Relaxed structures from a DFT study of P on Li's site in LiNbO3 (R3c)

They can include metastable forms and reference structures, such as a clean host or a free molecule. Learned potentials proposed many of the starting structures, and made any amorphous part.

A periodic cell (Li15Nb16O48P, charge +3, net moment 1 μB), relaxed in HSE06:
80
Lattice="-5.1376 -8.8986 0 -10.2753 0 0 -5.1376 -2.9662 -9.2559" pbc="T T T"
P -5.12 -2.956 -8.986
Nb -17.844 -10.37 -8.592
Nb -12.966 -10.308 -8.63
Nb -15.473 -6.013 -8.609
Nb -10.255 -5.92 -8.538
O -9.438 -10.75 -7.873
O -14.821 -4.218 -7.857
O -6.466 -2.808 -7.849
O -12.207 -8.84 -7.675
O -9.258 -7.233 -7.664
O -11.909 -6.16 -7.695
O -6.79 -6.132 -7.685
O -9.646 -4.398 -7.658
O -11.83 -2.799 -7.665
O -14.433 -10.593 -7.604
O -17.387 -8.909 -7.625
O -14.448 -7.151 -7.644
Li -10.309 -8.88 -7.039
Li -12.838 -4.466 -7.047
Li -7.707 -4.452 -7.027
Li -15.404 -8.881 -6.851
Nb -12.806 -7.409 -6.232
Nb -7.755 -7.418 -6.198
Nb -10.253 -2.995 -6.191
Nb -5.156 -2.963 -6.126
O -16.031 -10.358 -5.357
O -13.87 -8.694 -5.377
O -16.375 -7.648 -5.368
O -13.454 -5.862 -5.379
O -10.962 -10.347 -5.327
O -8.758 -8.729 -5.347
O -11.216 -7.615 -5.307
O -8.339 -5.899 -5.3
O -11.26 -4.291 -5.311
O -6.11 -4.315 -5.312
O -8.612 -3.21 -5.334
O -13.771 -3.136 -5.341
Li -12.926 -10.365 -4.688
Li -17.96 -10.326 -4.666
Li -15.351 -6.005 -4.699
Li -10.274 -5.943 -4.685
Nb -15.416 -8.899 -3.939
Nb -10.326 -8.902 -3.881
Nb -7.678 -4.504 -3.884
Nb -12.815 -4.42 -3.935
O -6.797 -9.116 -3.082
O -14.772 -7.37 -3.08
O -9.273 -1.327 -3.08
O -11.957 -9.089 -2.978
O -9.674 -7.364 -2.991
O -6.73 -5.803 -2.95
O -11.821 -5.745 -3.003
O -9.332 -4.691 -3.009
O -4.178 -4.712 -2.99
O -12.187 -2.946 -3.022
O -7.095 -2.946 -2.975
O -4.169 -1.267 -2.993
Li -7.761 -7.477 -2.465
Li -12.855 -7.363 -2.502
Li -10.239 -2.985 -2.493
Li -5.1 -2.97 -2.294
Nb -10.292 -5.92 -1.676
Nb -2.564 -1.445 -1.652
Nb -5.042 -5.939 -1.63
Nb -7.753 -1.552 -1.638
O -8.749 -2.825 -0.763
O -8.293 -8.741 -0.668
O -11.3 -7.277 -0.73
O -13.716 -6.161 -0.745
O -8.63 -6.103 -0.71
O -5.727 -4.493 -0.706
O -10.939 -4.346 -0.749
O -3.594 -2.718 -0.718
O -6.174 -1.68 -0.688
O -13.894 -8.949 -0.574
O -5.792 -7.572 -0.578
O -11.004 -1.239 -0.557
Li -2.638 -4.399 -0.06
Li -5.085 -0.065 -0.053
Li -7.642 -4.4 -0.005

A periodic cell (Li15Nb16O48P, charge +4), relaxed in DD-RSH-CAM:
80
Lattice="-5.1376 -8.8986 0 -10.2753 0 0 -5.1376 -2.9662 -9.2559" pbc="T T T"
P -5.136 -2.964 -8.998
Nb -17.866 -10.372 -8.6
Nb -12.901 -10.283 -8.598
Nb -15.463 -6.029 -8.596
Nb -10.273 -5.929 -8.531
O -9.454 -10.78 -7.883
O -14.877 -4.217 -7.883
O -6.484 -2.802 -7.88
O -12.226 -8.855 -7.676
O -9.251 -7.208 -7.664
O -11.895 -6.184 -7.669
O -6.771 -6.161 -7.682
O -9.679 -4.407 -7.663
O -11.826 -2.777 -7.678
O -14.369 -10.645 -7.628
O -17.439 -8.925 -7.626
O -14.425 -7.126 -7.625
Li -10.29 -8.868 -7.026
Li -7.726 -4.481 -7.029
Li -12.802 -4.447 -7.03
Li -15.41 -8.898 -6.84
Nb -12.825 -7.37 -6.192
Nb -7.751 -7.418 -6.192
Nb -10.249 -2.999 -6.192
Nb -5.138 -2.966 -6.114
O -15.993 -10.35 -5.379
O -13.867 -8.674 -5.38
O -16.383 -7.669 -5.373
O -10.929 -10.353 -5.329
O -8.763 -8.707 -5.34
O -11.23 -7.639 -5.289
O -13.435 -5.856 -5.336
O -8.319 -5.902 -5.295
O -11.279 -4.254 -5.296
O -6.116 -4.289 -5.318
O -13.777 -3.153 -5.321
O -8.633 -3.234 -5.329
Li -12.924 -10.377 -4.69
Li -17.938 -10.305 -4.692
Li -15.367 -6.003 -4.69
Li -10.274 -5.929 -4.693
Nb -15.409 -8.895 -3.941
Nb -10.331 -8.881 -3.887
Nb -7.686 -4.505 -3.887
Nb -12.798 -4.399 -3.89
O -6.774 -9.13 -3.088
O -14.789 -7.366 -3.085
O -9.259 -1.304 -3.086
O -11.924 -9.104 -2.969
O -9.701 -7.374 -2.991
O -6.71 -5.776 -2.959
O -11.808 -5.705 -2.991
O -9.312 -4.721 -2.99
O -4.156 -4.708 -2.974
O -12.189 -2.92 -2.965
O -7.131 -2.944 -2.974
O -4.119 -1.249 -2.974
Li -7.75 -7.456 -2.501
Li -12.85 -7.355 -2.505
Li -10.213 -2.984 -2.504
Li -5.133 -2.961 -2.304
Nb -10.276 -5.926 -1.652
Nb -5.027 -5.934 -1.651
Nb -7.769 -1.57 -1.649
Nb -2.614 -1.38 -1.648
O -8.324 -8.794 -0.764
O -13.735 -6.188 -0.753
O -8.773 -2.808 -0.763
O -11.316 -7.254 -0.727
O -8.617 -6.169 -0.717
O -5.695 -4.496 -0.702
O -10.899 -4.371 -0.721
O -3.538 -2.68 -0.706
O -6.19 -1.717 -0.696
O -13.937 -8.972 -0.583
O -5.812 -7.582 -0.58
O -11.079 -1.24 -0.58
Li -7.64 -4.394 -0.038
Li -2.644 -4.414 -0.033
Li -5.127 -0.076 -0.037

A periodic cell (Li15Nb16O48P, charge +3, net moment 1 μB), relaxed in DD-RSH-CAM:
80
Lattice="-5.1376 -8.8986 0 -10.2753 0 0 -5.1376 -2.9662 -9.2559" pbc="T T T"
P -5.126 -2.957 -8.983
Nb -17.837 -10.388 -8.612
Nb -12.901 -10.276 -8.602
Nb -15.488 -6.054 -8.621
Nb -10.27 -5.925 -8.534
O -9.482 -10.767 -7.875
O -14.883 -4.195 -7.873
O -6.504 -2.802 -7.888
O -12.218 -8.862 -7.668
O -9.26 -7.212 -7.667
O -11.892 -6.174 -7.668
O -9.669 -4.409 -7.66
O -14.381 -10.636 -7.641
O -17.43 -8.917 -7.623
O -14.415 -7.141 -7.642
O -6.781 -6.142 -7.632
O -11.835 -2.796 -7.634
Li -10.279 -8.885 -7.04
Li -7.708 -4.474 -7.041
Li -12.814 -4.45 -7.041
Li -15.411 -8.892 -6.845
Nb -12.834 -7.369 -6.207
Nb -7.729 -7.415 -6.219
Nb -10.254 -2.994 -6.201
Nb -5.119 -2.973 -6.125
O -15.989 -10.349 -5.371
O -13.87 -8.674 -5.378
O -16.38 -7.67 -5.36
O -10.93 -10.363 -5.348
O -8.765 -8.704 -5.348
O -11.241 -7.636 -5.297
O -13.437 -5.855 -5.339
O -8.315 -5.907 -5.3
O -11.262 -4.258 -5.287
O -6.106 -4.291 -5.333
O -13.765 -3.154 -5.311
O -8.621 -3.216 -5.348
Li -12.909 -10.367 -4.701
Li -17.934 -10.294 -4.696
Li -15.365 -5.995 -4.683
Li -10.262 -5.941 -4.702
Nb -15.399 -8.891 -3.931
Nb -10.308 -8.889 -3.909
Nb -7.689 -4.504 -3.914
Nb -12.785 -4.402 -3.888
O -6.77 -9.125 -3.084
O -14.775 -7.366 -3.073
O -9.262 -1.308 -3.079
O -11.924 -9.117 -2.987
O -9.673 -7.428 -3.006
O -6.701 -5.767 -2.975
O -11.8 -5.719 -2.998
O -9.297 -4.67 -3.034
O -4.147 -4.706 -2.976
O -12.178 -2.924 -2.966
O -7.111 -2.927 -2.97
O -4.105 -1.275 -2.987
Li -12.813 -7.366 -2.481
Li -7.736 -7.447 -2.523
Li -10.205 -2.983 -2.487
Li -5.122 -2.964 -2.3
Nb -10.233 -5.921 -1.698
Nb -7.74 -1.577 -1.671
Nb -5.024 -5.936 -1.64
Nb -2.608 -1.377 -1.643
O -8.336 -8.806 -0.76
O -8.755 -2.787 -0.751
O -11.389 -7.321 -0.693
O -13.755 -6.157 -0.727
O -8.575 -6.17 -0.725
O -5.704 -4.485 -0.71
O -10.949 -4.29 -0.669
O -3.528 -2.684 -0.704
O -6.169 -1.715 -0.697
O -13.939 -8.95 -0.572
O -5.819 -7.582 -0.583
O -11.073 -1.23 -0.579
Li -7.648 -4.391 -0.046
Li -2.613 -4.409 -0.017
Li -5.148 -0.052 -0.044

A periodic cell (Li15Nb16O48P, charge +2), relaxed in DD-RSH-CAM:
80
Lattice="-5.1376 -8.8986 0 -10.2753 0 0 -5.1376 -2.9662 -9.2559" pbc="T T T"
Li -12.763 -7.437 -9.196
P -14.913 -3.049 -9.028
Nb -15.519 -6.134 -8.658
Nb -17.717 -10.294 -8.624
Nb -12.821 -10.388 -8.505
Nb -10.259 -5.908 -8.53
O -14.808 -4.291 -7.956
O -9.331 -10.842 -7.871
O -14.463 -10.589 -7.655
O -14.4 -7.198 -7.654
O -9.23 -7.203 -7.654
O -9.646 -4.386 -7.659
O -17.339 -8.838 -7.61
O -12.233 -8.838 -7.636
O -11.877 -6.163 -7.649
O -6.739 -6.13 -7.612
O -11.791 -2.725 -7.622
O -6.735 -2.743 -7.523
Li -7.734 -4.433 -6.998
Li -10.332 -8.735 -6.925
Li -12.762 -4.424 -6.943
Li -15.335 -8.902 -6.827
Nb -12.848 -7.396 -6.223
Nb -7.712 -7.422 -6.188
Nb -10.257 -2.94 -6.21
Nb -5.201 -2.949 -6.145
O -8.734 -8.703 -5.353
O -13.464 -5.865 -5.372
O -11.281 -4.241 -5.362
O -13.807 -3.197 -5.405
O -15.986 -10.326 -5.315
O -10.889 -10.329 -5.306
O -13.872 -8.67 -5.333
O -16.384 -7.634 -5.302
O -11.231 -7.644 -5.322
O -8.346 -5.873 -5.314
O -6.124 -4.295 -5.325
O -8.632 -3.188 -5.318
Li -12.907 -10.343 -4.692
Li -10.351 -5.922 -4.739
Li -15.382 -5.949 -4.614
Li -12.817 -1.493 -4.628
Nb -7.73 -4.512 -3.963
Nb -15.405 -8.88 -3.868
Nb -10.299 -8.896 -3.874
Nb -12.856 -4.446 -3.938
O -11.843 -5.733 -3.057
O -6.708 -5.714 -3.053
O -12.273 -2.9 -3.113
O -11.901 -9.103 -2.988
O -6.753 -9.131 -3.011
O -14.803 -7.353 -3.006
O -9.644 -7.369 -2.999
O -9.344 -4.657 -2.988
O -4.193 -4.674 -3.04
O -7.057 -2.942 -3.037
O -9.234 -1.263 -2.998
O -4.146 -1.277 -3.018
Li -12.852 -7.356 -2.46
Li -10.345 -2.871 -2.443
Li -7.628 -7.456 -2.26
Li -5.037 -3.006 -2.28
Nb -10.197 -5.929 -1.698
Nb -7.629 -1.688 -1.693
Nb -5.14 -5.892 -1.594
Nb -2.567 -1.49 -1.614
O -11.307 -7.284 -0.756
O -8.693 -2.835 -0.756
O -11.256 -1.982 -0.837
O -8.239 -8.868 -0.676
O -6.322 -6.993 -0.749
O -13.816 -6.223 -0.668
O -8.743 -6.15 -0.67
O -5.702 -4.348 -0.728
O -3.608 -2.759 -0.728
O -6.075 -1.704 -0.706
O -10.969 -4.528 -0.642
O -13.467 -9.011 -0.497
Li -2.722 -4.431 -0.06
Li -5.029 -0.064 0

A periodic cell (Li15Nb16O48P, charge +1, net moment 1 μB), relaxed in DD-RSH-CAM:
80
Lattice="-5.1376 -8.8986 0 -10.2753 0 0 -5.1376 -2.9662 -9.2559" pbc="T T T"
Li -12.791 -7.43 -9.221
P -14.915 -3.042 -9.021
Nb -15.528 -6.151 -8.671
Nb -17.708 -10.3 -8.612
Nb -12.838 -10.366 -8.514
Nb -10.258 -5.912 -8.522
O -9.345 -10.814 -7.87
O -14.799 -4.267 -7.928
O -9.246 -7.217 -7.653
O -14.47 -10.589 -7.642
O -17.318 -8.834 -7.598
O -12.227 -8.843 -7.625
O -14.386 -7.191 -7.64
O -11.88 -6.151 -7.643
O -6.762 -6.133 -7.593
O -9.642 -4.393 -7.649
O -11.802 -2.738 -7.587
O -6.738 -2.738 -7.545
Li -10.303 -8.796 -6.957
Li -12.785 -4.419 -6.957
Li -7.716 -4.438 -7.019
Li -15.34 -8.886 -6.844
Nb -12.846 -7.391 -6.22
Nb -7.699 -7.411 -6.197
Nb -5.193 -2.968 -6.159
Nb -10.253 -2.941 -6.202
O -8.737 -8.715 -5.372
O -13.461 -5.864 -5.362
O -13.801 -3.196 -5.393
O -15.987 -10.332 -5.302
O -10.898 -10.346 -5.333
O -13.871 -8.668 -5.327
O -16.381 -7.635 -5.287
O -11.233 -7.64 -5.318
O -8.345 -5.882 -5.323
O -6.114 -4.312 -5.349
O -11.265 -4.248 -5.346
O -8.614 -3.17 -5.328
Li -12.882 -10.324 -4.696
Li -10.318 -5.929 -4.733
Li -15.385 -5.946 -4.61
Li -12.822 -1.49 -4.643
Nb -7.732 -4.499 -3.961
Nb -15.403 -8.88 -3.859
Nb -10.267 -8.901 -3.899
Nb -12.837 -4.447 -3.931
O -11.835 -5.744 -3.051
O -6.694 -5.711 -3.051
O -9.323 -4.628 -3.053
O -12.249 -2.913 -3.094
O -11.9 -9.123 -2.996
O -6.752 -9.123 -3.005
O -14.789 -7.361 -2.993
O -9.606 -7.429 -3.03
O -4.18 -4.672 -3.032
O -7.032 -2.935 -3.019
O -9.237 -1.269 -2.995
O -4.132 -1.31 -3.038
Li -12.82 -7.379 -2.429
Li -10.32 -2.891 -2.413
Li -7.631 -7.432 -2.269
Li -5.042 -3.003 -2.291
Nb -10.182 -5.944 -1.718
Nb -7.612 -1.669 -1.7
Nb -5.135 -5.888 -1.587
Nb -2.577 -1.485 -1.612
O -8.705 -2.812 -0.76
O -11.278 -1.94 -0.813
O -8.262 -8.869 -0.677
O -11.339 -7.331 -0.717
O -6.297 -7.004 -0.739
O -13.814 -6.202 -0.656
O -5.717 -4.346 -0.722
O -3.613 -2.764 -0.722
O -6.074 -1.695 -0.695
O -8.713 -6.15 -0.649
O -10.981 -4.483 -0.585
O -13.458 -9.001 -0.49
Li -2.693 -4.423 -0.028
Li -5.052 -0.046 -0.012

A periodic cell (Li15Nb16O48P), relaxed in DD-RSH-CAM:
80
Lattice="-5.1376 -8.8986 0 -10.2753 0 0 -5.1376 -2.9662 -9.2559" pbc="T T T"
Li -15.474 -11.826 -9.231
Li -12.754 -7.54 -9.248
Li -7.697 -7.35 -9.229
Nb -12.823 -10.394 -8.505
Nb -18.019 -10.322 -8.496
Nb -15.354 -5.966 -8.514
Nb -10.267 -5.921 -8.518
O -14.481 -10.6 -7.658
O -9.248 -7.215 -7.673
O -6.731 -6.164 -7.691
O -9.644 -4.388 -7.681
O -11.86 -2.765 -7.697
O -9.307 -10.568 -7.568
O -17.356 -8.863 -7.63
O -12.24 -8.859 -7.604
O -14.408 -7.259 -7.591
O -11.867 -6.17 -7.646
O -14.776 -4.477 -7.621
O -6.753 -2.751 -7.557
Li -12.818 -4.454 -6.958
Li -7.709 -4.441 -7.003
Li -10.26 -8.873 -6.941
Li -15.384 -8.92 -6.776
Nb -12.874 -7.434 -6.193
Nb -7.671 -7.426 -6.202
Nb -5.144 -2.963 -6.232
Nb -10.279 -2.932 -6.234
O -13.445 -5.883 -5.357
O -8.354 -5.875 -5.363
O -6.147 -4.27 -5.376
O -11.294 -4.247 -5.368
O -8.656 -3.204 -5.351
O -15.99 -10.354 -5.319
O -10.875 -10.359 -5.309
O -8.706 -8.695 -5.338
O -16.385 -7.618 -5.314
O -11.2 -7.642 -5.303
O -13.786 -3.186 -5.346
O -13.815 -8.679 -5.249
Li -17.919 -10.319 -4.704
Li -7.752 -1.501 -4.663
Li -15.391 -5.966 -4.644
Li -10.322 -5.902 -4.649
Nb -7.752 -4.519 -4.003
Nb -12.843 -4.413 -3.955
Nb -10.335 -8.845 -3.937
Nb -15.36 -8.922 -3.647
O -6.875 -9.128 -3.106
O -14.742 -7.226 -3.066
O -11.858 -5.727 -3.072
O -6.691 -5.732 -3.12
O -6.996 -2.997 -3.058
O -9.127 -1.481 -3.111
O -11.875 -9.146 -3.011
O -9.679 -7.399 -2.992
O -9.327 -4.713 -3.036
O -4.186 -4.601 -3.048
O -12.206 -2.914 -3.047
O -4.153 -1.318 -2.977
Li -12.828 -7.367 -2.366
Li -10.29 -3.031 -2.384
Li -5.092 -3.014 -2.39
Li -7.731 -7.365 -2.321
Nb -5.16 -5.838 -1.657
Nb -7.606 -1.776 -1.691
Nb -2.702 -1.463 -1.74
Nb -10.356 -5.926 -1.582
P -15.347 -9.047 -1.038
O -10.939 -1.644 -0.894
O -13.724 -9.15 -0.838
O -11.445 -7.244 -0.774
O -6.45 -6.762 -0.762
O -5.648 -4.239 -0.798
O -8.201 -8.861 -0.716
O -13.889 -6.234 -0.67
O -10.947 -4.377 -0.737
O -8.601 -2.966 -0.698
O -3.451 -2.74 -0.682
O -6.052 -1.642 -0.708
O -8.851 -6.173 -0.613

A periodic cell (Li15Nb16O48P, charge +3, net moment 1 μB), relaxed in DD-RSH-CAM:
80
Lattice="-5.1376 -8.8986 0 -10.2753 0 0 -5.1376 -2.9662 -9.2559" pbc="T T T"
P -5.116 -2.955 -8.977
Nb -17.851 -10.37 -8.596
Nb -12.961 -10.321 -8.633
Nb -15.47 -6.004 -8.615
Nb -10.254 -5.918 -8.541
O -9.432 -10.765 -7.872
O -14.839 -4.211 -7.85
O -6.456 -2.789 -7.847
O -12.233 -8.844 -7.685
O -9.251 -7.209 -7.662
O -11.892 -6.177 -7.695
O -6.773 -6.144 -7.689
O -9.669 -4.402 -7.657
O -11.823 -2.778 -7.67
O -14.404 -10.616 -7.597
O -17.422 -8.919 -7.622
O -14.44 -7.114 -7.642
Li -12.829 -4.466 -7.052
Li -10.323 -8.868 -7.047
Li -7.714 -4.466 -7.03
Li -15.403 -8.882 -6.849
Nb -12.808 -7.407 -6.232
Nb -7.756 -7.419 -6.196
Nb -10.253 -2.999 -6.187
Nb -5.153 -2.963 -6.114
O -16.012 -10.362 -5.358
O -13.878 -8.677 -5.381
O -16.384 -7.666 -5.372
O -13.431 -5.868 -5.373
O -10.941 -10.348 -5.328
O -8.762 -8.704 -5.341
O -11.231 -7.635 -5.308
O -8.318 -5.903 -5.295
O -11.269 -4.275 -5.31
O -6.121 -4.293 -5.308
O -13.784 -3.158 -5.336
O -8.632 -3.228 -5.328
Li -12.93 -10.367 -4.693
Li -17.96 -10.326 -4.668
Li -15.346 -6.008 -4.705
Li -10.275 -5.946 -4.69
Nb -15.416 -8.899 -3.941
Nb -10.327 -8.902 -3.874
Nb -7.68 -4.507 -3.877
Nb -12.811 -4.424 -3.925
O -6.782 -9.127 -3.082
O -14.789 -7.378 -3.081
O -9.271 -1.308 -3.081
O -11.947 -9.1 -2.974
O -9.698 -7.366 -2.985
O -11.812 -5.728 -2.999
O -9.32 -4.711 -3.002
O -4.163 -4.733 -2.987
O -12.2 -2.953 -3.025
O -7.122 -2.949 -2.971
O -4.166 -1.253 -3.003
O -6.725 -5.788 -2.947
Li -7.77 -7.478 -2.482
Li -12.852 -7.359 -2.525
Li -10.237 -2.99 -2.515
Li -5.096 -2.97 -2.299
Nb -10.289 -5.917 -1.668
Nb -2.568 -1.429 -1.655
Nb -5.026 -5.946 -1.636
Nb -7.764 -1.561 -1.644
O -8.756 -2.81 -0.764
O -8.286 -8.723 -0.673
O -11.308 -7.253 -0.722
O -13.722 -6.173 -0.748
O -8.647 -6.117 -0.699
O -5.701 -4.506 -0.706
O -10.917 -4.347 -0.744
O -3.595 -2.694 -0.713
O -6.194 -1.694 -0.691
O -13.9 -8.96 -0.563
O -5.772 -7.574 -0.569
O -11.003 -1.223 -0.541
Li -2.638 -4.394 -0.067
Li -5.085 -0.068 -0.065
Li -7.636 -4.404 -0.011

A periodic cell (Li15Nb16O48P, charge +4), relaxed in r2SCAN:
80
Lattice="-5.1376 -8.8986 0 -10.2753 0 0 -5.1376 -2.9662 -9.2559" pbc="T T T"
Li -7.78 -7.393 -9.255
P -5.135 -2.964 -9.006
Nb -17.854 -10.373 -8.606
Nb -12.905 -10.273 -8.603
Nb -15.47 -6.039 -8.6
Nb -10.273 -5.929 -8.534
O -9.479 -10.743 -7.876
O -14.831 -4.214 -7.877
O -6.504 -2.842 -7.873
O -12.158 -8.827 -7.676
O -9.271 -7.293 -7.674
O -11.96 -6.125 -7.68
O -6.83 -6.117 -7.683
O -9.596 -4.381 -7.673
O -11.835 -2.849 -7.678
O -14.448 -10.576 -7.637
O -17.34 -8.892 -7.635
O -14.446 -7.229 -7.633
Li -10.286 -8.886 -6.994
Li -7.713 -4.468 -6.996
Li -12.82 -4.443 -6.998
Li -15.411 -8.898 -6.808
Nb -12.827 -7.37 -6.204
Nb -7.75 -7.419 -6.204
Nb -10.249 -2.996 -6.205
Nb -5.138 -2.966 -6.109
O -16.064 -10.33 -5.381
O -8.749 -8.792 -5.358
O -13.848 -8.745 -5.382
O -16.331 -7.617 -5.374
O -13.514 -5.825 -5.353
O -11.007 -10.33 -5.344
O -11.173 -7.589 -5.306
O -8.39 -5.877 -5.313
O -6.096 -4.368 -5.332
O -11.263 -4.329 -5.313
O -8.567 -3.179 -5.346
O -13.718 -3.096 -5.336
Li -12.921 -10.377 -4.654
Li -17.939 -10.309 -4.655
Li -15.369 -6.001 -4.652
Li -10.273 -5.93 -4.657
Nb -15.409 -8.895 -3.938
Nb -10.326 -8.884 -3.906
Nb -7.684 -4.501 -3.907
Nb -12.802 -4.399 -3.909
O -6.825 -9.086 -3.088
O -14.726 -7.343 -3.083
O -9.272 -1.371 -3.084
O -11.977 -9.056 -2.978
O -9.624 -7.357 -3.007
O -11.833 -5.779 -3.006
O -6.727 -5.846 -2.965
O -9.364 -4.663 -3.006
O -4.212 -4.646 -2.989
O -12.12 -2.898 -2.973
O -7.048 -2.924 -2.99
O -4.144 -1.329 -2.988
Li -7.747 -7.46 -2.457
Li -12.855 -7.357 -2.462
Li -10.212 -2.981 -2.46
Li -5.134 -2.962 -2.274
Nb -10.277 -5.925 -1.662
Nb -5.052 -5.924 -1.654
Nb -7.748 -1.553 -1.653
Nb -2.61 -1.407 -1.65
O -8.373 -8.785 -0.755
O -8.755 -2.855 -0.754
O -11.288 -7.333 -0.746
O -13.702 -6.15 -0.743
O -8.563 -6.106 -0.735
O -5.776 -4.454 -0.71
O -10.981 -4.355 -0.74
O -3.535 -2.771 -0.714
O -6.113 -1.669 -0.704
O -13.943 -8.946 -0.601
O -5.83 -7.6 -0.597
O -11.054 -1.247 -0.597
Li -7.652 -4.391 -0.003
Li -5.117 -0.069 -0.002

A periodic cell (Li15Nb16O48P), relaxed in r2SCAN:
80
Lattice="-5.1376 -8.8986 0 -10.2753 0 0 -5.1376 -2.9662 -9.2559" pbc="T T T"
Li -15.45 -11.82 -9.198
Li -12.761 -7.517 -9.22
Li -7.705 -7.376 -9.2
Nb -12.827 -10.394 -8.51
Nb -18.011 -10.347 -8.527
Nb -15.367 -5.973 -8.533
Nb -10.262 -5.921 -8.514
O -14.543 -10.536 -7.665
O -9.266 -7.296 -7.676
O -11.927 -6.12 -7.651
O -6.792 -6.139 -7.69
O -9.57 -4.367 -7.677
O -11.863 -2.843 -7.696
O -9.365 -10.532 -7.609
O -17.281 -8.869 -7.636
O -12.173 -8.832 -7.615
O -14.439 -7.336 -7.594
O -14.716 -4.457 -7.632
O -6.773 -2.837 -7.582
Li -7.705 -4.462 -6.974
Li -10.265 -8.881 -6.923
Li -12.822 -4.454 -6.937
Li -15.397 -8.921 -6.747
Nb -5.14 -2.972 -6.255
Nb -12.887 -7.434 -6.205
Nb -7.663 -7.434 -6.208
Nb -10.28 -2.92 -6.245
O -13.519 -5.853 -5.374
O -8.427 -5.873 -5.379
O -11.27 -4.316 -5.377
O -6.129 -4.349 -5.389
O -13.723 -3.125 -5.369
O -8.603 -3.15 -5.359
O -16.036 -10.322 -5.289
O -10.946 -10.341 -5.331
O -8.695 -8.771 -5.345
O -16.329 -7.605 -5.287
O -11.154 -7.588 -5.323
O -13.815 -8.751 -5.249
Li -17.92 -10.323 -4.673
Li -15.399 -5.961 -4.638
Li -10.317 -5.907 -4.621
Li -7.744 -1.5 -4.627
Nb -10.336 -8.847 -3.951
Nb -7.747 -4.506 -4.012
Nb -12.833 -4.414 -3.968
Nb -15.362 -8.906 -3.677
O -6.92 -9.082 -3.097
O -14.666 -7.196 -3.101
O -11.872 -5.801 -3.089
O -6.708 -5.809 -3.125
O -4.239 -4.539 -3.075
O -6.927 -2.982 -3.084
O -9.148 -1.517 -3.082
O -11.935 -9.107 -3.005
O -9.605 -7.378 -2.998
O -9.381 -4.665 -3.043
O -12.137 -2.89 -3.047
O -4.188 -1.384 -3.004
Li -12.822 -7.378 -2.343
Li -7.726 -7.369 -2.282
Li -10.29 -3.022 -2.345
Li -5.102 -3.001 -2.35
Nb -5.149 -5.815 -1.687
Nb -7.58 -1.751 -1.683
Nb -2.712 -1.478 -1.736
Nb -10.346 -5.929 -1.593
P -15.356 -9.017 -1.008
O -10.958 -1.612 -0.857
O -13.727 -9.105 -0.781
O -11.402 -7.327 -0.788
O -6.401 -6.84 -0.758
O -11.017 -4.358 -0.751
O -5.744 -4.21 -0.806
O -8.285 -8.832 -0.721
O -13.817 -6.187 -0.704
O -8.618 -2.998 -0.702
O -3.454 -2.827 -0.682
O -5.985 -1.576 -0.703
O -8.782 -6.096 -0.61
